Relaxed structures: NbMo2Se4Te2

In NbMo2Se4Te2, every Nb atom was replaced by V, Hf or Pt. Each began in the structure of NbMo2Se4Te2, and the atoms and the lattice relaxed within its symmetry.

NbMo2Se4Te2 (P3m1), unstable to distortion according to a learned potential, relaxed in r2SCAN+rVV10 (VASP):
{"group": "P3m1", "cell": {"a": 3.436, "c": 20.662}, "sites": [["Mo", "1a", 0, 0, 0.3423], ["Mo", "1b", "1/3", "2/3", 0.6723], ["Nb", "1a", 0, 0, 0.0023], ["Se", "1b", "1/3", "2/3", 0.0833], ["Se", "1b", "1/3", "2/3", 0.264], ["Se", "1b", "1/3", "2/3", 0.4207], ["Se", "1b", "1/3", "2/3", 0.9214], ["Te", "1a", 0, 0, 0.5833], ["Te", "1a", 0, 0, 0.7615]]}

VMo2Se4Te2 (P3m1), spin-polarized, relaxed in r2SCAN+rVV10 (VASP):
{"group": "P3m1", "cell": {"a": 3.396, "c": 20.687}, "sites": [["Mo", "1a", 0, 0, 0.3415], ["Mo", "1b", "1/3", "2/3", 0.6734], ["Se", "1b", "1/3", "2/3", 0.0779], ["Se", "1b", "1/3", "2/3", 0.2627], ["Se", "1b", "1/3", "2/3", 0.4204], ["Se", "1b", "1/3", "2/3", 0.9262], ["Te", "1a", 0, 0, 0.5837], ["Te", "1a", 0, 0, 0.7633], ["V", "1a", 0, 0, 0.0021]]}

VMo2Se4Te2 (P3m1), spin-polarized, relaxed in rev-vdW-DF2 (VASP):
{"group": "P3m1", "cell": {"a": 3.381, "c": 20.457}, "sites": [["Mo", "1a", 0, 0, 0.3412], ["Mo", "1b", "1/3", "2/3", 0.6742], ["Se", "1b", "1/3", "2/3", 0.0787], ["Se", "1b", "1/3", "2/3", 0.2605], ["Se", "1b", "1/3", "2/3", 0.4219], ["Se", "1b", "1/3", "2/3", 0.9245], ["Te", "1a", 0, 0, 0.5823], ["Te", "1a", 0, 0, 0.7663], ["V", "1a", 0, 0, 0.0016]]}

HfMo2Se4Te2 (P3m1), relaxed in rev-vdW-DF2 (VASP):
{"group": "P3m1", "cell": {"a": 3.494, "c": 20.469}, "sites": [["Hf", "1a", 0, 0, 0.003], ["Mo", "1a", 0, 0, 0.3441], ["Mo", "1b", "1/3", "2/3", 0.67], ["Se", "1b", "1/3", "2/3", 0.087], ["Se", "1b", "1/3", "2/3", 0.2652], ["Se", "1b", "1/3", "2/3", 0.423], ["Se", "1b", "1/3", "2/3", 0.9185], ["Te", "1a", 0, 0, 0.5806], ["Te", "1a", 0, 0, 0.7596]]}

PtMo2Se4Te2 (P3m1), relaxed in rev-vdW-DF2 (VASP):
{"group": "P3m1", "cell": {"a": 3.453, "c": 20.056}, "sites": [["Mo", "1a", 0, 0, 0.3409], ["Mo", "1b", "1/3", "2/3", 0.6767], ["Pt", "1a", 0, 0, 0.9976], ["Se", "1b", "1/3", "2/3", 0.0801], ["Se", "1b", "1/3", "2/3", 0.2596], ["Se", "1b", "1/3", "2/3", 0.422], ["Se", "1b", "1/3", "2/3", 0.9209], ["Te", "1a", 0, 0, 0.5845], ["Te", "1a", 0, 0, 0.7688]]}

VMo2Se4Te2 (P3m1), held on the lattice of NbMo2Se4Te2, spin-polarized, relaxed in r2SCAN+rVV10 (VASP):
{"group": "P3m1", "cell": {"a": 3.436, "c": 20.662}, "sites": [["Mo", "1a", 0, 0, 0.342], ["Mo", "1b", "1/3", "2/3", 0.6733], ["Se", "1b", "1/3", "2/3", 0.0773], ["Se", "1b", "1/3", "2/3", 0.2636], ["Se", "1b", "1/3", "2/3", 0.4203], ["Se", "1b", "1/3", "2/3", 0.9262], ["Te", "1a", 0, 0, 0.5842], ["Te", "1a", 0, 0, 0.7625], ["V", "1a", 0, 0, 0.0018]]}

VMo2Se4Te2 (P3m1), held on the lattice of NbMo2Se4Te2, spin-polarized, relaxed in rev-vdW-DF2 (VASP):
{"group": "P3m1", "cell": {"a": 3.424, "c": 20.5}, "sites": [["Mo", "1a", 0, 0, 0.3418], ["Mo", "1b", "1/3", "2/3", 0.6741], ["Se", "1b", "1/3", "2/3", 0.0777], ["Se", "1b", "1/3", "2/3", 0.2619], ["Se", "1b", "1/3", "2/3", 0.4217], ["Se", "1b", "1/3", "2/3", 0.9246], ["Te", "1a", 0, 0, 0.5832], ["Te", "1a", 0, 0, 0.7651], ["V", "1a", 0, 0, 0.0011]]}
